V4PdAs (P4/mcc)

The starting structure is that of Hf4CoP (P4/mcc), with Hf replaced by V, P replaced by As, and Co replaced by Pd.

Method
VASP relaxed the atoms and the lattice in PBE, with PBE PAW potentials (V_pv, As, Pd), a 520 eV cutoff, Gaussian smearing of 0.1 eV and 5×5×5 k-points along the computed cell's own vectors. The spins are collinear and spin–orbit coupling is left out, so no moment has an orbital part. An atom's moment is the part within a sphere round it, so the atoms' moments needn't add up to the cell's.

Computing times, on virtual CPUs of a shared Intel Xeon server
Method | k-points | Work | Runs | Total CPU time
PBE (VASP) | 5×5×5 | 1 cell of 12 atoms, relaxed | 6 | 3.5 h
A total includes any relaxation, mostly from another method's geometry, and further runs for band edges, spin states, other properties or references, whose cells and meshes can differ.

The PBE formation energy is against the pure elements, each relaxed by the same method, and has no fitted corrections. In a test on known compounds, such values lay typically 0.05 eV per atom from measured enthalpies, and over 0.18 in one case of ten. It doesn't show whether the crystal is stable against other compounds.

Structure
The crystal is tetragonal (P4/mcc). Its 12-atom cell in JSON:
{"lattice_angstrom": [[5.8342, 0.0, 0.0], [0.0, 5.8342, 0.0], [0.0, 0.0, 5.1231]], "species": ["V", "V", "V", "V", "V", "V", "V", "V", "As", "As", "Pd", "Pd"], "fractional": [[0.1425, 0.6331, 0.5], [0.8575, 0.3669, 0.5], [0.6331, 0.8575, 0.5], [0.3669, 0.1425, 0.5], [0.1425, 0.3669, 0.0], [0.8575, 0.6331, 0.0], [0.6331, 0.1425, 0.0], [0.3669, 0.8575, 0.0], [0.5, 0.5, 0.25], [0.5, 0.5, 0.75], [0.0, 0.0, 0.25], [0.0, 0.0, 0.75]]}

Spin moments in μB, in the same order of atoms:
PBE: 0.00 0.00 0.00 0.00 0.00 0.00 0.00 0.00 0.00 0.00 0.00 0.00

Results
Property | Method and value
Net spin moment of the 12-atom cell | PBE gives 0.02 μB
Formation energy | PBE gives −0.059 eV/atom
Volume | PBE gives 14.53 Å³ per atom

In PBE the state given has no atom with a moment of 0.1 μB or more, and no gap or one of under 0.1 eV. Its spins started with sizes of 2.5 μB on V. The crystal was first relaxed from a start with parallel spins, and two other patterns of signs were then tried at that geometry. Both ended with much the same moments as the first. An order that wasn't tried may lie lower. The relaxation kept the symmetry of the atoms and their starting spins. Any distortions of under 0.02 Å were then averaged out.